Relaxed structures: GeSi3O8

One point defect at a time was put into GeSi3O8: O vacancy (site 4 of 4); Si vacancy (site 1 of 2). The perfect cell has 24 atoms. Its lattice was held, and the atoms relaxed.

A neutral O vacancy (site 4 of 4) in GeSi3O8 (C2), 24-atom cell, relaxed in PBEsol (VASP):
23
Lattice="0 7.1099 0 -7.1151 0 -0.0162 -3.5416 -3.555 7.0024" pbc="T T T"
Ge -7.112 2.026 0.009
O -1.444 2.956 0.316
O -4.805 6.857 0.486
O -3.317 4.574 1.253
O -6.565 1.348 1.529
Si -2.084 3.594 1.676
Si -5.363 0.293 1.932
O -2.753 2.402 2.531
O -8.065 4.386 2.513
O -6.056 -0.952 2.706
Si -3.674 1.327 3.323
Si -6.992 5.103 3.497
O -2.641 0.217 3.945
O -6.021 3.989 4.148
O -4.33 2.082 4.61
O -7.74 -1.235 4.707
Si -8.695 -0.006 5.147
Si -4.989 3.413 5.253
O -7.811 1.338 5.476
O -3.837 -2.621 5.689
O -9.427 -0.388 6.544
O -5.751 2.988 6.624
Ge -7.215 2.1 6.938
